Relaxed structures: Mg2ScN

Superlattices of Mg2ScN and Cd2ScN were built with (11-20) interfaces. Each has n planes of Mg and then n of Cd, and n was varied. Indices refer to the conventional cell of the ordered crystal (R-3m). Each stands free: its atoms and lattice relaxed, so the two kinds of layer share one in-plane lattice. The two pure crystals are given unstrained, in the same structure.

Mg2ScN (R-3m), relaxed in r2SCAN+D3(BJ):
{"group": "R-3m", "cell": {"a": 3.188, "c": 23.446}, "sites": [["Mg", "6c", 0, 0, 0.211], ["N", "3b", 0, 0, 0.5], ["Sc", "3a", 0, 0, 0]]}

MgCdScN (P2/m), 1 + 1 superlattice, relaxed in PBEsol:
{"group": "P2/m", "cell": {"a": 5.73, "b": 3.256, "c": 7.761, "beta": 103.39}, "sites": [["Cd", "2m", 0.2219, 0, 0.684], ["Mg", "2n", 0.2855, 0.5, 0.3796], ["N", "1f", 0, 0.5, 0.5], ["N", "1g", 0.5, 0, 0.5], ["Sc", "1a", 0, 0, 0], ["Sc", "1e", 0.5, 0.5, 0]]}

MgCdScN (P2/m), 1 + 1 superlattice, relaxed in r2SCAN+D3(BJ):
{"group": "P2/m", "cell": {"a": 5.734, "b": 3.259, "c": 7.785, "beta": 103.47}, "sites": [["Cd", "2m", 0.2216, 0, 0.6847], ["Mg", "2n", 0.2856, 0.5, 0.3816], ["N", "1f", 0, 0.5, 0.5], ["N", "1g", 0.5, 0, 0.5], ["Sc", "1a", 0, 0, 0], ["Sc", "1e", 0.5, 0.5, 0]]}

MgCdScN (P2/m), 1 + 1 superlattice, relaxed in HSE06:
{"group": "P2/m", "cell": {"a": 5.773, "b": 3.3, "c": 7.867, "beta": 103.88}, "sites": [["Cd", "2m", 0.2217, 0, 0.6809], ["Mg", "2n", 0.2852, 0.5, 0.3836], ["N", "1f", 0, 0.5, 0.5], ["N", "1g", 0.5, 0, 0.5], ["Sc", "1a", 0, 0, 0], ["Sc", "1e", 0.5, 0.5, 0]]}

MgCdScN (P2/c), 2 + 2 superlattice, relaxed in PBEsol:
{"group": "P2/c", "cell": {"a": 7.722, "b": 6.557, "c": 5.723, "beta": 104.24}, "sites": [["Cd", "4g", 0.3217, 0.3744, 0.0322], ["Mg", "4g", 0.3722, 0.1353, 0.5314], ["N", "2f", 0.5, 0.1086, 0.25], ["N", "2f", 0.5, 0.372, 0.75], ["Sc", "2e", 0, 0.1234, 0.75], ["Sc", "2e", 0, 0.3804, 0.25]]}

MgCdScN (P2/c), 2 + 2 superlattice, relaxed in r2SCAN+D3(BJ):
{"group": "P2/c", "cell": {"a": 7.74, "b": 6.588, "c": 5.716, "beta": 104.5}, "sites": [["Cd", "4g", 0.3215, 0.3752, 0.0316], ["Mg", "4g", 0.3738, 0.1343, 0.5313], ["N", "2f", 0.5, 0.1082, 0.25], ["N", "2f", 0.5, 0.3694, 0.75], ["Sc", "2e", 0, 0.1224, 0.75], ["Sc", "2e", 0, 0.3784, 0.25]]}

MgCdScN (P2/c), 2 + 2 superlattice, relaxed in HSE06:
{"group": "P2/c", "cell": {"a": 7.815, "b": 6.663, "c": 5.759, "beta": 104.69}, "sites": [["Cd", "4g", 0.3256, 0.3761, 0.0319], ["Mg", "4g", 0.3756, 0.1333, 0.532], ["N", "2f", 0.5, 0.1092, 0.25], ["N", "2f", 0.5, 0.3681, 0.75], ["Sc", "2e", 0, 0.1206, 0.75], ["Sc", "2e", 0, 0.3748, 0.25]]}

MgCdScN (P2/m), 3 + 3 superlattice, relaxed in r2SCAN:
{"group": "P2/m", "cell": {"a": 5.734, "b": 9.991, "c": 7.798, "beta": 104.71}, "sites": [["Cd", "2m", 0.2825, 0, 0.3302], ["Cd", "4o", 0.2211, 0.1684, 0.677], ["Mg", "2n", 0.2174, 0.5, 0.6345], ["Mg", "4o", 0.2821, 0.3327, 0.3737], ["N", "1c", 0, 0, 0.5], ["N", "1h", 0.5, 0.5, 0.5], ["N", "2k", 0, 0.3444, 0.5], ["N", "2l", 0.5, 0.177, 0.5], ["Sc", "1b", 0, 0.5, 0], ["Sc", "1d", 0.5, 0, 0], ["Sc", "2i", 0, 0.1661, 0], ["Sc", "2j", 0.5, 0.3336, 0]]}

MgCdScN (P2/m), 3 + 3 superlattice, relaxed in PBEsol:
{"group": "P2/m", "cell": {"a": 5.705, "b": 9.9, "c": 7.716, "beta": 104.62}, "sites": [["Cd", "2m", 0.2825, 0, 0.3287], ["Cd", "4o", 0.2207, 0.1686, 0.6776], ["Mg", "2n", 0.2185, 0.5, 0.6369], ["Mg", "4o", 0.2819, 0.3319, 0.3706], ["N", "1c", 0, 0, 0.5], ["N", "1h", 0.5, 0.5, 0.5], ["N", "2k", 0, 0.3435, 0.5], ["N", "2l", 0.5, 0.1752, 0.5], ["Sc", "1b", 0, 0.5, 0], ["Sc", "1d", 0.5, 0, 0], ["Sc", "2i", 0, 0.1649, 0], ["Sc", "2j", 0.5, 0.3326, 0]]}

MgCdScN (P2/m), 3 + 3 superlattice, relaxed in r2SCAN+D3(BJ):
{"group": "P2/m", "cell": {"a": 5.7, "b": 9.932, "c": 7.734, "beta": 104.77}, "sites": [["Cd", "2m", 0.2822, 0, 0.3288], ["Cd", "4o", 0.2214, 0.1687, 0.678], ["Mg", "2n", 0.2181, 0.5, 0.6355], ["Mg", "4o", 0.2819, 0.3327, 0.3722], ["N", "1c", 0, 0, 0.5], ["N", "1h", 0.5, 0.5, 0.5], ["N", "2k", 0, 0.3442, 0.5], ["N", "2l", 0.5, 0.1768, 0.5], ["Sc", "1b", 0, 0.5, 0], ["Sc", "1d", 0.5, 0, 0], ["Sc", "2i", 0, 0.1662, 0], ["Sc", "2j", 0.5, 0.3338, 0]]}

MgCdScN (P2/m), 3 + 3 superlattice, relaxed in HSE06:
{"group": "P2/m", "cell": {"a": 5.75, "b": 10.026, "c": 7.812, "beta": 104.74}, "sites": [["Cd", "2m", 0.2829, 0, 0.3328], ["Cd", "4o", 0.2207, 0.1684, 0.674], ["Mg", "2n", 0.2164, 0.5, 0.6334], ["Mg", "4o", 0.283, 0.3327, 0.3744], ["N", "1c", 0, 0, 0.5], ["N", "1h", 0.5, 0.5, 0.5], ["N", "2k", 0, 0.3439, 0.5], ["N", "2l", 0.5, 0.1769, 0.5], ["Sc", "1b", 0, 0.5, 0], ["Sc", "1d", 0.5, 0, 0], ["Sc", "2i", 0, 0.1679, 0], ["Sc", "2j", 0.5, 0.3356, 0]]}

Cd2ScN (R-3m), relaxed in PBEsol:
{"group": "R-3m", "cell": {"a": 3.444, "c": 21.059}, "sites": [["Cd", "6c", 0, 0, 0.2247], ["N", "3b", 0, 0, 0.5], ["Sc", "3a", 0, 0, 0]]}

Cd2ScN (R-3m), relaxed in r2SCAN+D3(BJ):
{"group": "R-3m", "cell": {"a": 3.448, "c": 21.201}, "sites": [["Cd", "6c", 0, 0, 0.2248], ["N", "3b", 0, 0, 0.5], ["Sc", "3a", 0, 0, 0]]}

Cd2ScN (R-3m), relaxed in HSE06:
{"group": "R-3m", "cell": {"a": 3.463, "c": 21.584}, "sites": [["Cd", "6c", 0, 0, 0.2234], ["N", "3b", 0, 0, 0.5], ["Sc", "3a", 0, 0, 0]]}
